Relaxed structures: Ta3W3Mo

One point defect at a time was put into Ta3W3Mo: Mo vacancy; Ta vacancy (next to 2 Ta and 6 W). The perfect cell has 28 atoms. Its lattice was held, and the atoms relaxed.

Ta3W3Mo (R3m), relaxed in r2SCAN+SOC:
{"group": "R3m", "cell": {"a": 4.534, "c": 19.566}, "sites": [["Mo", "3a", 0, 0, 0.713], ["Ta", "3a", 0, 0, 0.1428], ["Ta", "3a", 0, 0, 0.2853], ["Ta", "3a", 0, 0, 0.4286], ["W", "3a", 0, 0, 0.0003], ["W", "3a", 0, 0, 0.5714], ["W", "3a", 0, 0, 0.8586]]}

A neutral Mo vacancy in Ta3W3Mo (R3m), 28-atom cell, relaxed in r2SCAN:
{"group": "R3m", "cell": {"a": 9.066, "c": 19.576}, "sites": [["Mo", "9b", 0.0005, 0.5003, 0.7131], ["Ta", "3a", 0, 0, 0.1422], ["Ta", "3a", 0, 0, 0.2845], ["Ta", "3a", 0, 0, 0.4276], ["Ta", "9b", 0.0001, 0.5, 0.2854], ["Ta", "9b", 0.0031, 0.5015, 0.1438], ["Ta", "9b", 0.0137, 0.5068, 0.4272], ["W", "3a", 0, 0, 0.0022], ["W", "3a", 0, 0, 0.5746], ["W", "3a", 0, 0, 0.8588], ["W", "9b", 0.0001, 0.5, 0.5712], ["W", "9b", 0.0006, 0.5003, 0.8578], ["W", "9b", 0.1668, 0.3335, 0.3339]]}

A neutral Mo vacancy in Ta3W3Mo (R3m), 28-atom cell, relaxed in PBEsol:
{"group": "R3m", "cell": {"a": 9.018, "c": 19.443}, "sites": [["Mo", "9b", 0.0008, 0.5004, 0.2132], ["Ta", "3a", 0, 0, 0.6425], ["Ta", "3a", 0, 0, 0.7849], ["Ta", "3a", 0, 0, 0.9277], ["Ta", "9b", 0.0002, 0.5001, 0.7854], ["Ta", "9b", 0.0026, 0.5013, 0.6435], ["Ta", "9b", 0.0124, 0.5062, 0.9273], ["W", "3a", 0, 0, 0.0743], ["W", "3a", 0, 0, 0.3589], ["W", "3a", 0, 0, 0.502], ["W", "9b", 0.0005, 0.5002, 0.0714], ["W", "9b", 0.0006, 0.5003, 0.3577], ["W", "9b", 0.1668, 0.3336, 0.8337]]}

A neutral Mo vacancy in Ta3W3Mo (R3m), 28-atom cell, relaxed in r2SCAN+SOC:
{"group": "R3m", "cell": {"a": 9.069, "c": 19.566}, "sites": [["Mo", "9b", 0.0005, 0.5003, 0.7132], ["Ta", "3a", 0, 0, 0.1422], ["Ta", "3a", 0, 0, 0.2846], ["Ta", "3a", 0, 0, 0.4277], ["Ta", "9b", 0.0031, 0.5016, 0.1438], ["Ta", "9b", 0.0136, 0.5068, 0.4272], ["Ta", "9b", 0.1667, 0.3334, 0.6186], ["W", "3a", 0, 0, 0.002], ["W", "3a", 0, 0, 0.5745], ["W", "3a", 0, 0, 0.8589], ["W", "9b", 0.0001, 0.5, 0.0005], ["W", "9b", 0.0007, 0.5003, 0.8579], ["W", "9b", 0.1667, 0.3334, 0.9044]]}

A neutral Ta vacancy (next to 2 Ta and 6 W) in Ta3W3Mo (R3m), 28-atom cell, relaxed in r2SCAN:
{"group": "R3m", "cell": {"a": 9.066, "c": 19.576}, "sites": [["Mo", "3a", 0, 0, 0.7135], ["Mo", "9b", 0.002, 0.501, 0.7128], ["Ta", "3a", 0, 0, 0.1489], ["Ta", "3a", 0, 0, 0.4226], ["Ta", "9b", 0.0001, 0.5001, 0.2854], ["Ta", "9b", 0.0009, 0.5004, 0.1426], ["Ta", "9b", 0.1671, 0.3341, 0.7621], ["W", "3a", 0, 0, 0.5727], ["W", "3a", 0, 0, 0.8582], ["W", "3a", 0, 0, 0.999], ["W", "9b", 0.0079, 0.5039, 0.9994], ["W", "9b", 0.1676, 0.3352, 0.1921], ["W", "9b", 0.1703, 0.3406, 0.9054]]}

A neutral Ta vacancy (next to 2 Ta and 6 W) in Ta3W3Mo (R3m), 28-atom cell, relaxed in PBEsol:
{"group": "R3m", "cell": {"a": 9.018, "c": 19.443}, "sites": [["Mo", "3a", 0, 0, 0.7134], ["Mo", "9b", 0.0017, 0.5008, 0.713], ["Ta", "3a", 0, 0, 0.1484], ["Ta", "3a", 0, 0, 0.423], ["Ta", "9b", 0.0001, 0.5001, 0.2855], ["Ta", "9b", 0.0009, 0.5005, 0.1425], ["Ta", "9b", 0.1671, 0.3342, 0.7621], ["W", "3a", 0, 0, 0.5727], ["W", "3a", 0, 0, 0.8582], ["W", "3a", 0, 0, 0.9991], ["W", "9b", 0.0074, 0.5037, 0.9993], ["W", "9b", 0.1675, 0.3349, 0.1919], ["W", "9b", 0.1701, 0.3402, 0.9055]]}

A neutral Ta vacancy (next to 2 Ta and 6 W) in Ta3W3Mo (R3m), 28-atom cell, relaxed in r2SCAN+SOC:
{"group": "R3m", "cell": {"a": 9.069, "c": 19.566}, "sites": [["Mo", "3a", 0, 0, 0.7134], ["Mo", "9b", 0.0023, 0.5011, 0.7129], ["Ta", "3a", 0, 0, 0.1493], ["Ta", "3a", 0, 0, 0.4225], ["Ta", "9b", 0.0001, 0.5001, 0.2853], ["Ta", "9b", 0.0008, 0.5004, 0.1426], ["Ta", "9b", 0.167, 0.334, 0.7621], ["W", "3a", 0, 0, 0.5725], ["W", "3a", 0, 0, 0.8583], ["W", "3a", 0, 0, 0.9993], ["W", "9b", 0.0076, 0.5038, 0.9993], ["W", "9b", 0.1678, 0.3356, 0.192], ["W", "9b", 0.1702, 0.3404, 0.9054]]}
